SrNi2Ga2 (Fddd)

The starting structure is a calculated one from the Alexandria database (agm003388544).

Our DFT code relaxed the cell in r2SCAN, with our DFT code's soft PAW datasets, plane waves to 500 eV, Gaussian smearing of 0.1 eV. That geometry also served for the hybrid HSE06 (our DFT code). A copy was also relaxed with PBEsol (our DFT code) and the machine-learned potential PET-OMat-S.

Computing times, on virtual CPUs of a shared AMD EPYC server
Method | k-points | One run
r2SCAN (our DFT code) | 7×7×7 | 2.2 min on 1 CPU
r2SCAN (GPAW) | 7×7×7 | not given
PBEsol (our DFT code) | 7×7×7 | 80 s on 1 CPU
r2SCAN+rVV10 (our DFT code) | 7×7×7 | 70 s on 1 CPU
HSE06 (our DFT code) | 7×7×7 | 88 s on 12 CPUs
PET-OMat-S | n/a | under 1 s on 1 CPU
One run is the wall time to compute the 10-atom cell from scratch, at fixed geometry with those k-points, plus any analysis of its bands, orbitals and charges, which differs between methods.

The properties listed below are for a state with no moment on Ni. HSE06 tends to make a metal's bands too wide and its moments too large, so a GGA is often nearer to measurement. The density of states is a broadened average over interpolated bands, and can be 20% or more from the value at the Fermi level itself.

The crystal is orthorhombic (Fddd). Its primitive cell in POSCAR format:
SrNi2Ga2
1.0
0 5.1976 6.2108
2.8872 0 6.2108
2.8872 5.1976 0
Ni Ga Sr
4 4 2
Direct
0.1392 0.1392 0.3608
0.1108 0.1108 0.8892
0.3608 0.3608 0.1392
0.8892 0.8892 0.1108
0.0655 0.4345 0.0655
0.1845 0.8155 0.1845
0.4345 0.0655 0.4345
0.8155 0.1845 0.8155
0.75 0.75 0.75
0.5 0.5 0.5

Formation energy (eV/atom): r2SCAN gives −0.414, PBEsol gives −0.406, PET-OMat-S gives −0.405
Volume per atom (Å³): r2SCAN gives 18.64, PBEsol gives 18.13, PET-OMat-S gives 18.98
Bulk modulus (GPa): PET-OMat-S gives 65
Density of states at E_F (states/eV per atom): r2SCAN gives 0.56, HSE06 gives 0.43, PBEsol gives 0.59
Highest phonon at Γ (cm⁻¹): PBEsol gives 280, PET-OMat-S gives 263

It has no band gap in r2SCAN. It has none in HSE06 either.

At 0 K, PBEsol finds almost no stiffness against one strain.